Relaxed structures: SnSiO4

One point defect at a time was put into strained SnSiO4: O vacancy (next to 1 Si and 2 Sn); Sn-on-Si antisite; Sn vacancy. The perfect cell has 24 atoms. Its lattice was held, and the atoms relaxed.

A neutral O vacancy (next to 1 Si and 2 Sn) in SnSiO4 (Cmmm), under +1% of biaxial strain in the (001) plane ({001} on the underlying tetragonal axes), 24-atom cell, relaxed in PBEsol (GPAW):
{"group": "Imm2", "cell": {"a": 6.501, "b": 11.751, "c": 6.338}, "sites": [["O", "2a", 0, 0, 0.2215], ["O", "2a", 0, 0, 0.7875], ["O", "2b", 0, 0.5, 0.2205], ["O", "4d", 0, 0.2473, 0.7816], ["O", "4d", 0, 0.259, 0.2144], ["O", "8e", 0.175, 0.3798, 0.5173], ["O", "8e", 0.1757, 0.1258, 0.4973], ["Si", "2a", 0, 0, 0.5044], ["Si", "2b", 0, 0.5, 0.4791], ["Si", "4d", 0, 0.2491, 0.4971], ["Sn", "4d", 0, 0.1272, 0.0088], ["Sn", "4d", 0, 0.3857, 0.9712]]}

A neutral Sn-on-Si antisite in SnSiO4 (Cmmm), under +1% of biaxial strain in the (001) plane ({001} on the underlying tetragonal axes), 24-atom cell, relaxed in PBEsol (GPAW):
{"group": "Immm", "cell": {"a": 6.338, "b": 6.501, "c": 11.751}, "sites": [["O", "4e", 0.2141, 0, 0], ["O", "4f", 0.1961, 0, 0.5], ["O", "8l", 0, 0.3136, 0.1418], ["O", "8l", 0, 0.3237, 0.3781], ["O", "8m", 0.2192, 0, 0.2486], ["Si", "2b", 0, 0.5, 0.5], ["Si", "4j", 0, 0.5, 0.2573], ["Sn", "2d", 0, 0.5, 0], ["Sn", "4i", 0, 0, 0.1263], ["Sn", "4i", 0, 0, 0.3707]]}

A neutral Sn vacancy in SnSiO4 (Cmmm), under +1% of biaxial strain in the (001) plane ({001} on the underlying tetragonal axes), 24-atom cell, spin-polarized, relaxed in PBEsol (GPAW):
{"group": "Immm", "cell": {"a": 6.338, "b": 6.501, "c": 11.751}, "sites": [["O", "4g", 0, 0.3791, 0], ["O", "4h", 0, 0.3197, 0.5], ["O", "8l", 0, 0.3191, 0.251], ["O", "8m", 0.2148, 0, 0.3681], ["O", "8m", 0.231, 0, 0.1181], ["Si", "4j", 0, 0.5, 0.1435], ["Si", "4j", 0, 0.5, 0.3797], ["Sn", "2c", 0, 0, 0.5], ["Sn", "4i", 0, 0, 0.2318]]}
